Tetragonal HfNbRuNi from first principles

This crystal was derived from HfTiRuCo (P4mm) by replacing Co by Ni, then replacing Ti by Nb.

Method
PBEsol: plane-wave DFT (VASP), gave the structure
HSE06: hybrid DFT (VASP), at the PBEsol geometry
SevenNet-l3i5: machine-learned potential, relaxed for itself
TASK: meta-GGA DFT (VASP), at the PBEsol geometry

Computing times, on virtual CPUs of a shared Intel Xeon server
Method | k-points | One run
PBEsol (VASP) | 11×11×6 | not given
r2SCAN (Quantum ESPRESSO) | 11×11×6 | 5.3 min on 4 CPUs
TASK (VASP) | 11×11×6 | not given
HSE06 (VASP) | 10×10×6 | not given
M06-SX (VASP) | 10×10×6 | not given
RPA@r2SCAN (VASP) | n/a | not given
SevenNet-l3i5 | n/a | under 1 s on 1 CPU
One run is the wall time to compute the 4-atom cell from scratch, at fixed geometry with those k-points, plus any analysis of its bands, orbitals and charges, which differs between methods. HSE06 (VASP) takes its exact exchange from every second k-point along each axis. M06-SX (VASP) takes its exact exchange from every second k-point along each axis. The RPA's time for a cell covers about twenty starts of its program, on the primitive cell and several k-meshes, which count as one run.

A machine-learned potential finds that this structure, once disturbed, distorts and gains at least 6 meV per atom. The properties listed below are for a state with no moment on Ni. The Fermi velocity is from interpolated bands, which at times puts it 10 to 20% too low. HSE06 tends to make a metal's bands too wide and its moments too large, so a GGA is often nearer to measurement. TASK is a meta-GGA for band gaps, whose exchange depends strongly on the kinetic energy density, with LDA correlation. The density of states is a broadened average over interpolated bands, and can be 20% or more from the value at the Fermi level itself.

Structure
The crystal is tetragonal (P4mm). Its primitive cell in extended XYZ format, in Å:
4
Lattice="3.1147 0 0 0 3.1147 0 0 0 6.3247" pbc="T T T"
Nb 0 0 3.092
Ni 1.557 1.557 1.553
Ru 1.557 1.557 4.659
Hf 0 0 0.003

Properties
Property | Method and value
Formation energy (eV/atom) | PBEsol gives −0.351, SevenNet-l3i5 gives −0.376
Volume per atom (Å³) | PBEsol gives 15.34, SevenNet-l3i5 gives 16.53
Bulk modulus (GPa) | SevenNet-l3i5 gives 191
Density of states at E_F (states/eV per atom) | PBEsol gives 0.97, HSE06 gives 0.52, TASK gives 0.87
Mean Fermi velocity (10⁵ m/s) | PBEsol gives 3.0, HSE06 gives 4.8, TASK gives 3.3

It has no band gap in PBEsol, and the states at the Fermi level are mainly Ni d and Nb d. It has none in HSE06 or M06-SX either.

Stability
At 0 K, SevenNet-l3i5 finds a vibration that is very soft or unstable. The RPA's numerical error is about 5 meV per atom in a crystal with a clear gap and 15 in one without, or at times three times that, so it doesn't resolve smaller differences. Its formation energies count from magnetic elements whose own energies can be 0.1 to 0.2 eV per atom off. In RPA@r2SCAN (VASP), at the PBEsol geometry and so with some strain energy, this crystal's formation energy from the elements is −0.338 eV/atom.